Relaxed structures: Nb2Mo3

In Nb2Mo3, every Nb atom was replaced by Ti or Ta. Each began in the structure of Nb2Mo3, and the atoms and the lattice relaxed within its symmetry.

Nb2Mo3 (R-3m), relaxed in BLYP (Quantum ESPRESSO):
{"group": "R-3m", "cell": {"a": 4.6, "c": 14.161}, "sites": [["Mo", "3a", 0, 0, 0], ["Mo", "6c", 0, 0, 0.1964], ["Nb", "6c", 0, 0, 0.3978]]}

Nb2Mo3 (R-3m), relaxed in optB88-vdW (SIESTA):
{"group": "R-3m", "cell": {"a": 4.547, "c": 13.975}, "sites": [["Mo", "3a", 0, 0, 0], ["Mo", "6c", 0, 0, 0.1967], ["Nb", "6c", 0, 0, 0.398]]}

Ti2Mo3 (R-3m), relaxed in PBEsol (our DFT code):
{"group": "R-3m", "cell": {"a": 4.396, "c": 13.745}, "sites": [["Mo", "3a", 0, 0, 0], ["Mo", "6c", 0, 0, 0.1933], ["Ti", "6c", 0, 0, 0.3953]]}

Ti2Mo3 (R-3m), relaxed in BLYP (Quantum ESPRESSO):
{"group": "R-3m", "cell": {"a": 4.49, "c": 14.156}, "sites": [["Mo", "3a", 0, 0, 0], ["Mo", "6c", 0, 0, 0.1927], ["Ti", "6c", 0, 0, 0.3946]]}

Ti2Mo3 (R-3m), relaxed in optB88-vdW (SIESTA):
{"group": "R-3m", "cell": {"a": 4.442, "c": 13.958}, "sites": [["Mo", "3a", 0, 0, 0], ["Mo", "6c", 0, 0, 0.1933], ["Ti", "6c", 0, 0, 0.395]]}

Ta2Mo3 (R-3m), relaxed in BLYP (Quantum ESPRESSO):
{"group": "R-3m", "cell": {"a": 4.585, "c": 14.225}, "sites": [["Mo", "3a", 0, 0, 0], ["Mo", "6c", 0, 0, 0.1958], ["Ta", "6c", 0, 0, 0.3965]]}

Ta2Mo3 (R-3m), relaxed in optB88-vdW (SIESTA):
{"group": "R-3m", "cell": {"a": 4.535, "c": 14.039}, "sites": [["Mo", "3a", 0, 0, 0], ["Mo", "6c", 0, 0, 0.1959], ["Ta", "6c", 0, 0, 0.3967]]}
